Relaxed structures: Ta2NbW3

In Ta2NbW3, one Ta atom in 12 (site 2 of 3) was replaced by Mo or Hf. All runs used one cell of 36 atoms, in which the atoms and the lattice relaxed.

Ta2NbW3 (C2/m), relaxed in r2SCAN:
{"group": "C2/m", "cell": {"a": 4.56, "b": 13.692, "c": 6.452, "beta": 90.06}, "sites": [["Nb", "4h", 0, 0.334, 0.5], ["Ta", "2a", 0, 0, 0], ["Ta", "2c", 0, 0, 0.5], ["Ta", "4g", 0, 0.3332, 0], ["W", "4i", 0, 0.5, 0.2499], ["W", "8j", 0.0001, 0.1668, 0.2505]]}

Ta2NbW3 (C2/m), relaxed in PBEsol:
{"group": "C2/m", "cell": {"a": 4.535, "b": 13.607, "c": 6.413, "beta": 90.06}, "sites": [["Nb", "4h", 0, 0.3339, 0.5], ["Ta", "2a", 0, 0, 0], ["Ta", "2c", 0, 0, 0.5], ["Ta", "4g", 0, 0.3333, 0], ["W", "4i", 0, 0.5, 0.25], ["W", "8j", 0.0001, 0.1669, 0.2506]]}

Mo substituting for Ta (site 2 of 3) in Ta2NbW3 (C2/m), 1 in 12, relaxed in r2SCAN:
{"group": "C2/m", "cell": {"a": 13.652, "b": 13.678, "c": 7.894, "beta": 125.25}, "sites": [["Mo", "2c", 0, 0, 0.5], ["Nb", "4h", 0, 0.3338, 0.5], ["Nb", "8j", 0.1666, 0.1661, 0.4998], ["Ta", "2b", 0, 0.5, 0], ["Ta", "4g", 0, 0.1666, 0], ["Ta", "4i", 0.1668, 0.5, 0.4998], ["Ta", "4i", 0.1669, 0, 0.0008], ["Ta", "8j", 0.1669, 0.3333, 0.0004], ["W", "4i", 0.0823, 0, 0.2518], ["W", "4i", 0.0836, 0.5, 0.7508], ["W", "4i", 0.2475, 0, 0.7476], ["W", "8j", 0.0824, 0.1652, 0.7471], ["W", "8j", 0.0835, 0.3332, 0.2505], ["W", "8j", 0.25, 0.3332, 0.7502]]}

Mo substituting for Ta (site 2 of 3) in Ta2NbW3 (C2/m), 1 in 12, relaxed in PBEsol:
{"group": "C2/m", "cell": {"a": 13.585, "b": 13.587, "c": 7.85, "beta": 125.28}, "sites": [["Mo", "2c", 0, 0, 0.5], ["Nb", "4h", 0, 0.3337, 0.5], ["Nb", "8j", 0.1666, 0.1661, 0.4998], ["Ta", "2b", 0, 0.5, 0], ["Ta", "4g", 0, 0.1666, 0], ["Ta", "4i", 0.1667, 0, 0.0004], ["Ta", "4i", 0.1668, 0.5, 0.5], ["Ta", "8j", 0.1668, 0.3333, 0.0004], ["W", "4i", 0.0825, 0, 0.2517], ["W", "4i", 0.0836, 0.5, 0.7507], ["W", "4i", 0.2477, 0, 0.7476], ["W", "8j", 0.0824, 0.1653, 0.7472], ["W", "8j", 0.0836, 0.3331, 0.2507], ["W", "8j", 0.25, 0.3332, 0.75]]}

Mo substituting for Ta (site 2 of 3) in Ta2NbW3 (C2/m), 1 in 12, relaxed in HSE06:
{"group": "C2/m", "cell": {"a": 13.602, "b": 13.671, "c": 7.887, "beta": 125.28}, "sites": [["Mo", "2c", 0, 0, 0.5], ["Nb", "4h", 0, 0.3338, 0.5], ["Nb", "8j", 0.1667, 0.1662, 0.4998], ["Ta", "2b", 0, 0.5, 0], ["Ta", "4g", 0, 0.1666, 0], ["Ta", "4i", 0.1667, 0.5, 0.4996], ["Ta", "4i", 0.167, 0, 0.0013], ["Ta", "8j", 0.1669, 0.3333, 0.0004], ["W", "4i", 0.0823, 0, 0.2525], ["W", "4i", 0.0835, 0.5, 0.7506], ["W", "4i", 0.2468, 0, 0.7468], ["W", "8j", 0.082, 0.165, 0.7462], ["W", "8j", 0.0838, 0.333, 0.2511], ["W", "8j", 0.2498, 0.333, 0.7497]]}

Hf substituting for Ta (site 2 of 3) in Ta2NbW3 (C2/m), 1 in 12, relaxed in r2SCAN:
{"group": "C2/m", "cell": {"a": 13.7, "b": 13.707, "c": 7.919, "beta": 125.28}, "sites": [["Hf", "2b", 0, 0.5, 0], ["Nb", "4g", 0, 0.166, 0], ["Nb", "8j", 0.1668, 0.3339, 0.3335], ["Ta", "2c", 0, 0, 0.5], ["Ta", "4h", 0, 0.3331, 0.5], ["Ta", "4i", 0.1667, 0.5, 0.8339], ["Ta", "4i", 0.1667, 0, 0.3329], ["Ta", "8j", 0.1666, 0.1667, 0.8333], ["W", "4i", 0.083, 0, 0.9168], ["W", "4i", 0.0845, 0.5, 0.4214], ["W", "4i", 0.2471, 0, 0.7468], ["W", "8j", 0.0835, 0.1668, 0.4165], ["W", "8j", 0.084, 0.3311, 0.9156], ["W", "8j", 0.2497, 0.1668, 0.2502]]}

Hf substituting for Ta (site 2 of 3) in Ta2NbW3 (C2/m), 1 in 12, relaxed in PBEsol:
{"group": "C2/m", "cell": {"a": 13.609, "b": 13.622, "c": 7.872, "beta": 125.23}, "sites": [["Hf", "2b", 0, 0.5, 0], ["Nb", "4g", 0, 0.1661, 0], ["Nb", "8j", 0.1668, 0.3337, 0.3336], ["Ta", "2c", 0, 0, 0.5], ["Ta", "4h", 0, 0.3331, 0.5], ["Ta", "4i", "1/6", 0, 0.333], ["Ta", "4i", 0.1667, 0.5, 0.8337], ["Ta", "8j", 0.1666, 0.1666, 0.8333], ["W", "4i", 0.083, 0, 0.9168], ["W", "4i", 0.0844, 0.5, 0.4209], ["W", "4i", 0.2474, 0, 0.7471], ["W", "8j", 0.0835, 0.1669, 0.4165], ["W", "8j", 0.0839, 0.3313, 0.9157], ["W", "8j", 0.2496, 0.1669, 0.2502]]}

Hf substituting for Ta (site 2 of 3) in Ta2NbW3 (C2/m), 1 in 12, relaxed in HSE06:
{"group": "C2/m", "cell": {"a": 13.675, "b": 13.695, "c": 7.907, "beta": 125.3}, "sites": [["Hf", "2b", 0, 0.5, 0], ["Nb", "4g", 0, 0.1659, 0], ["Nb", "8j", 0.1667, 0.334, 0.3334], ["Ta", "2c", 0, 0, 0.5], ["Ta", "4h", 0, 0.3331, 0.5], ["Ta", "4i", 0.1665, 0.5, 0.8341], ["Ta", "4i", 0.1668, 0, 0.3329], ["Ta", "8j", 0.1667, 0.1667, 0.8332], ["W", "4i", 0.0829, 0, 0.9169], ["W", "4i", 0.0847, 0.5, 0.4218], ["W", "4i", 0.247, 0, 0.7463], ["W", "8j", 0.0837, 0.167, 0.4163], ["W", "8j", 0.0839, 0.3308, 0.9157], ["W", "8j", 0.2496, 0.167, 0.2505]]}
